Crystal record: Ta2VRu3Co3Pt3 (P-1)

This crystal was built from VRuCoPt (Pmmm) by replacing 66.7% of the V by Ta in an ordered pattern.

Method
The geometry is from r2SCAN (500 eV cutoff) under symmetry constraints. Values from the hybrid HSEsol and PBEsol follow a separate relaxation.

Computing times, on virtual CPUs of a shared AMD EPYC server
Method | k-points | One run
r2SCAN | 7×7×5 | 2.6 min on 2 CPUs
PBEsol | 7×7×5 | 2.4 min on 1 CPU
r2SCAN+rVV10 | 7×7×5 | 1.8 min on 2 CPUs
HSEsol | 7×7×5 | 5.9 min on 8 CPUs
One run is the wall time to compute the 12-atom cell from scratch, at fixed geometry with those k-points, plus any analysis of its bands, orbitals and charges, which differs between methods.

The properties listed below are for a state with no moment on Co. HSEsol tends to make a metal's bands too wide and its moments too large, so a GGA is often nearer to measurement. HSEsol is HSE06's screened hybrid on PBEsol in place of PBE. The density of states is a broadened average over interpolated bands, and can be 20% or more from the value at the Fermi level itself.

Structure
data_Ta2VRu3Co3Pt3
_symmetry_space_group_name_H-M 'P-1'
_symmetry_Int_Tables_number 2
_cell_length_a 5.264
_cell_length_b 5.409
_cell_length_c 6.56
_cell_angle_alpha 87.43
_cell_angle_beta 89.94
_cell_angle_gamma 60.9
loop_
_atom_site_label
_atom_site_fract_x
_atom_site_fract_y
_atom_site_fract_z
Ta1 0.3287 0.3344 0.1614
V1 0 0 0.5
Co1 0.1669 0.1647 0.8294
Co2 0.5 0.5 0.5
Ru1 0.5 0 0.5
Ru2 0.8324 0.3251 0.1749
Pt1 0.3296 0.8327 0.1712
Pt2 0 0.5 0.5

Properties
Property | r2SCAN | HSEsol | PBEsol
Formation energy (eV/atom) | −0.350 | n/a | −0.393
Volume per atom (Å³) | 13.58 | 13.15 | 13.40
Bulk modulus (GPa) | n/a | n/a | 293
Density of states within 0.4 eV of E_F (states/eV per atom) | 0.68 | 0.33 | 0.79
Shear modulus (GPa) | n/a | n/a | 169
Debye temperature from elasticity (K) | n/a | n/a | 463

It has no band gap in r2SCAN, and the states at the Fermi level are mainly Co d and Ru d. It has none in HSEsol either.

Stability
At 0 K, r2SCAN finds it unstable, with imaginary vibration at the zone centre (down to 36i cm⁻¹), though PBEsol finds no imaginary vibration at the zone centre. Its r2SCAN energy of mixing from VRuCoPt and TaRuCoPt in the Pmmm structure is +11 meV/atom.